Orthorhombic AgAu4InSn2 from first principles

The starting structure is that of Au3In (Pmmn), with 1/2 of the In replaced by Ag and 1/3 of the Au replaced by Sn in one ordered arrangement.

VASP relaxed the cell in PBEsol, with PBE PAW potentials (Ag, In_d, Sn_d, Au), a 450 eV cutoff, Gaussian smearing of 0.1 eV. A copy was also relaxed with the machine-learned potential PET-MAD-S 1.6 and r2SCAN (VASP).

Computing times, on virtual CPUs of a shared Intel Xeon server
Method | k-points | One run
PBEsol (VASP) | 7×6×8 | 4.8 min on 1 CPU
r2SCAN (VASP) | 7×6×8 | 4.5 min on 4 CPUs
PET-MAD-S 1.6 | n/a | under 1 s on 1 CPU
One run is the wall time to compute the 8-atom cell from scratch, at fixed geometry with those k-points, plus any analysis of its bands, orbitals and charges, which differs between methods.

A machine-learned potential finds that this structure, once disturbed, distorts and gains at least 67 meV per atom. The density of states is a broadened average over interpolated bands, and can be 20% or more from the value at the Fermi level itself.

The crystal is orthorhombic (Pmm2). Its primitive cell in extended XYZ format, in Å:
8
Lattice="5.1664 0 0 0 6.2927 0 0 0 4.8353" pbc="T T T"
Ag 0 0 3.064
In 2.583 3.146 1.798
Sn 0 4.755 0.635
Sn 0 1.538 0.635
Au 0 3.146 3.052
Au 2.583 0 1.8
Au 2.583 4.765 4.179
Au 2.583 1.527 4.179

Property | PBEsol | PET-MAD-S 1.6 | r2SCAN
Formation energy (eV/atom) | −0.048 | 0.000 | −0.008
Volume per atom (Å³) | 19.65 | 21.06 | 20.99
Density of states at E_F (states/eV per atom) | 0.31 | n/a | 0.37

It has no band gap in PBEsol.

At 0 K, PET-MAD-S 1.6 finds it unstable, with imaginary vibration at the zone centre (down to 33i cm⁻¹).